Relaxed structures: MgCd3S2Se2

Biaxial strain was applied to MgCd3S2Se2 in the (0001) plane. Positive strain is tensile. The atoms and the rest of the lattice relaxed, so that the only stress is the imposed one.

MgCd3S2Se2 (R3m), relaxed in HSE06 (VASP):
{"group": "R3m", "cell": {"a": 3.899, "c": 38.253}, "sites": [["Cd", "3a", 0, 0, 0.2486], ["Cd", "3a", 0, 0, 0.7518], ["Cd", "3a", 0, 0, 0.9971], ["Mg", "3a", 0, 0, 0.5034], ["S", "3a", 0, 0, 0.6224], ["S", "3a", 0, 0, 0.8736], ["Se", "3a", 0, 0, 0.1292], ["Se", "3a", 0, 0, 0.3741]]}

MgCd3S2Se2 (R3m), +1% biaxial strain in the (0001) plane, relaxed in HSE06 (VASP):
{"group": "R3m", "cell": {"a": 3.938, "c": 37.947}, "sites": [["Cd", "3a", 0, 0, 0.2487], ["Cd", "3a", 0, 0, 0.7518], ["Cd", "3a", 0, 0, 0.9971], ["Mg", "3a", 0, 0, 0.5034], ["S", "3a", 0, 0, 0.6224], ["S", "3a", 0, 0, 0.8736], ["Se", "3a", 0, 0, 0.1291], ["Se", "3a", 0, 0, 0.374]]}

MgCd3S2Se2 (R3m), +1% biaxial strain in the (0001) plane, relaxed in PBEsol (VASP):
{"group": "R3m", "cell": {"a": 3.909, "c": 37.601}, "sites": [["Cd", "3a", 0, 0, 0.0031], ["Cd", "3a", 0, 0, 0.2485], ["Cd", "3a", 0, 0, 0.7511], ["Mg", "3a", 0, 0, 0.4964], ["S", "3a", 0, 0, 0.1259], ["S", "3a", 0, 0, 0.3776], ["Se", "3a", 0, 0, 0.6261], ["Se", "3a", 0, 0, 0.8712]]}

MgCd3S2Se2 (R3m), +1% biaxial strain in the (0001) plane, relaxed in r2SCAN (VASP):
{"group": "R3m", "cell": {"a": 3.941, "c": 37.973}, "sites": [["Cd", "3a", 0, 0, 0.0029], ["Cd", "3a", 0, 0, 0.2483], ["Cd", "3a", 0, 0, 0.7512], ["Mg", "3a", 0, 0, 0.4966], ["S", "3a", 0, 0, 0.1263], ["S", "3a", 0, 0, 0.3776], ["Se", "3a", 0, 0, 0.626], ["Se", "3a", 0, 0, 0.871]]}

MgCd3S2Se2 (R3m), +2% biaxial strain in the (0001) plane, relaxed in HSE06 (VASP):
{"group": "R3m", "cell": {"a": 3.977, "c": 37.644}, "sites": [["Cd", "3a", 0, 0, 0.2487], ["Cd", "3a", 0, 0, 0.7517], ["Cd", "3a", 0, 0, 0.9971], ["Mg", "3a", 0, 0, 0.5034], ["S", "3a", 0, 0, 0.6223], ["S", "3a", 0, 0, 0.8737], ["Se", "3a", 0, 0, 0.129], ["Se", "3a", 0, 0, 0.374]]}

MgCd3S2Se2 (R3m), +2% biaxial strain in the (0001) plane, relaxed in PBEsol (VASP):
{"group": "R3m", "cell": {"a": 3.948, "c": 37.274}, "sites": [["Cd", "3a", 0, 0, 0.2489], ["Cd", "3a", 0, 0, 0.7515], ["Cd", "3a", 0, 0, 0.9969], ["Mg", "3a", 0, 0, 0.5036], ["S", "3a", 0, 0, 0.6224], ["S", "3a", 0, 0, 0.8741], ["Se", "3a", 0, 0, 0.1287], ["Se", "3a", 0, 0, 0.3738]]}

MgCd3S2Se2 (R3m), +2% biaxial strain in the (0001) plane, relaxed in r2SCAN (VASP):
{"group": "R3m", "cell": {"a": 3.98, "c": 37.671}, "sites": [["Cd", "3a", 0, 0, 0.0029], ["Cd", "3a", 0, 0, 0.2484], ["Cd", "3a", 0, 0, 0.7512], ["Mg", "3a", 0, 0, 0.4966], ["S", "3a", 0, 0, 0.1263], ["S", "3a", 0, 0, 0.3776], ["Se", "3a", 0, 0, 0.626], ["Se", "3a", 0, 0, 0.871]]}

MgCd3S2Se2 (R3m), +3% biaxial strain in the (0001) plane, relaxed in HSE06 (VASP):
{"group": "R3m", "cell": {"a": 4.016, "c": 37.346}, "sites": [["Cd", "3a", 0, 0, 0.0029], ["Cd", "3a", 0, 0, 0.2483], ["Cd", "3a", 0, 0, 0.7512], ["Mg", "3a", 0, 0, 0.4965], ["S", "3a", 0, 0, 0.1263], ["S", "3a", 0, 0, 0.3777], ["Se", "3a", 0, 0, 0.6261], ["Se", "3a", 0, 0, 0.8711]]}

MgCd3S2Se2 (R3m), +3% biaxial strain in the (0001) plane, relaxed in PBEsol (VASP):
{"group": "R3m", "cell": {"a": 3.987, "c": 36.949}, "sites": [["Cd", "3a", 0, 0, 0.249], ["Cd", "3a", 0, 0, 0.7515], ["Cd", "3a", 0, 0, 0.997], ["Mg", "3a", 0, 0, 0.5037], ["S", "3a", 0, 0, 0.6223], ["S", "3a", 0, 0, 0.8741], ["Se", "3a", 0, 0, 0.1286], ["Se", "3a", 0, 0, 0.3738]]}

MgCd3S2Se2 (R3m), +3% biaxial strain in the (0001) plane, relaxed in r2SCAN (VASP):
{"group": "R3m", "cell": {"a": 4.019, "c": 37.373}, "sites": [["Cd", "3a", 0, 0, 0.2489], ["Cd", "3a", 0, 0, 0.7516], ["Cd", "3a", 0, 0, 0.9971], ["Mg", "3a", 0, 0, 0.5035], ["S", "3a", 0, 0, 0.6224], ["S", "3a", 0, 0, 0.8738], ["Se", "3a", 0, 0, 0.1289], ["Se", "3a", 0, 0, 0.3739]]}

MgCd3S2Se2 (R3m), +3% biaxial strain in the (0001) plane, other dimensions held, relaxed in HSE06 (VASP):
{"group": "R3m", "cell": {"a": 4.016, "c": 38.254}, "sites": [["Cd", "3a", 0, 0, 0.0027], ["Cd", "3a", 0, 0, 0.2482], ["Cd", "3a", 0, 0, 0.751], ["Mg", "3a", 0, 0, 0.4965], ["S", "3a", 0, 0, 0.1263], ["S", "3a", 0, 0, 0.3777], ["Se", "3a", 0, 0, 0.6262], ["Se", "3a", 0, 0, 0.8713]]}

MgCd3S2Se2 (R3m), +3% biaxial strain in the (0001) plane, other dimensions held, relaxed in PBEsol (VASP):
{"group": "R3m", "cell": {"a": 3.987, "c": 37.941}, "sites": [["Cd", "3a", 0, 0, 0.2491], ["Cd", "3a", 0, 0, 0.7515], ["Cd", "3a", 0, 0, 0.9971], ["Mg", "3a", 0, 0, 0.5037], ["S", "3a", 0, 0, 0.6223], ["S", "3a", 0, 0, 0.8742], ["Se", "3a", 0, 0, 0.1284], ["Se", "3a", 0, 0, 0.3737]]}

MgCd3S2Se2 (R3m), +3% biaxial strain in the (0001) plane, other dimensions held, relaxed in r2SCAN (VASP):
{"group": "R3m", "cell": {"a": 4.019, "c": 38.282}, "sites": [["Cd", "3a", 0, 0, 0.249], ["Cd", "3a", 0, 0, 0.7516], ["Cd", "3a", 0, 0, 0.9972], ["Mg", "3a", 0, 0, 0.5035], ["S", "3a", 0, 0, 0.6223], ["S", "3a", 0, 0, 0.8738], ["Se", "3a", 0, 0, 0.1287], ["Se", "3a", 0, 0, 0.3738]]}
